Monoclinic Cs2PdPt2S4 from first principles

This crystal was derived from Cs2Pt3S4 (Fmmm) by replacing 33.3% of the Pt by Pd in an ordered pattern.

PBEsol: plane-wave DFT (VASP), gave the structure
G0W0@PBEsol: many-body GW (VASP), at the PBEsol geometry

Computing times, on virtual CPUs of a shared server
Method | k-points | One run
PBEsol (VASP) | 5×5×5 | not given
r2SCAN (GPAW) | 5×5×5 | 9.5 min on 4 CPUs
PBE0@PBE (GPAW) | 3×3×3 | 5.9 min on 4 CPUs
G0W0@PBEsol (VASP) | 2×2×2 | not given
One run is the wall time to compute the 9-atom cell from scratch, at fixed geometry with those k-points, plus any analysis of its bands, orbitals and charges, which differs between methods.

The G0W0@PBEsol k-mesh misses a band edge, which was reached by a step of 0.08 eV along the PBEsol bands. Spin-orbit coupling is left out of the properties listed below, though the crystal holds Pt. The formation energy's elemental references include the S8 molecule.

The crystal is monoclinic (C2/m). Its primitive cell in JSON:
{"lattice_angstrom": [[0.0928, 5.4441, 6.8781], [3.1579, 0.0548, 6.8781], [3.2508, 5.4989, 0.0]], "species": ["S", "S", "S", "S", "Cs", "Cs", "Pd", "Pt", "Pt"], "fractional": [[0.053, 0.7323, 0.2797], [0.7323, 0.053, 0.935], [0.947, 0.2677, 0.7203], [0.2677, 0.947, 0.065], [0.6555, 0.6555, 0.3445], [0.3445, 0.3445, 0.6555], [0.5, 0.5, 0.0], [0.0, 0.0, 0.0], [0.0, 0.0, 0.5]]}

Property | PBEsol | G0W0@PBEsol
Band gap (eV) | 1.17 | 2.12
Formation energy (eV/atom) | −0.795 | n/a
Volume per atom (Å³) | 26.27 | n/a
Bulk modulus (GPa) | 24 | n/a

In PBEsol the gap is indirect; the valence edge is mainly Pt d and Pd d; the conduction edge is mainly Pd d and S p. The hybrid PBE0@PBE in the program GPAW disagrees on the band gap, giving 3.00 eV.

At 0 K, PBEsol finds no imaginary vibration at the zone centre. Its PBEsol energy of mixing from Cs2Pt3S4 and Cs2Pd3S4 in the Fmmm structure is −4 meV/atom.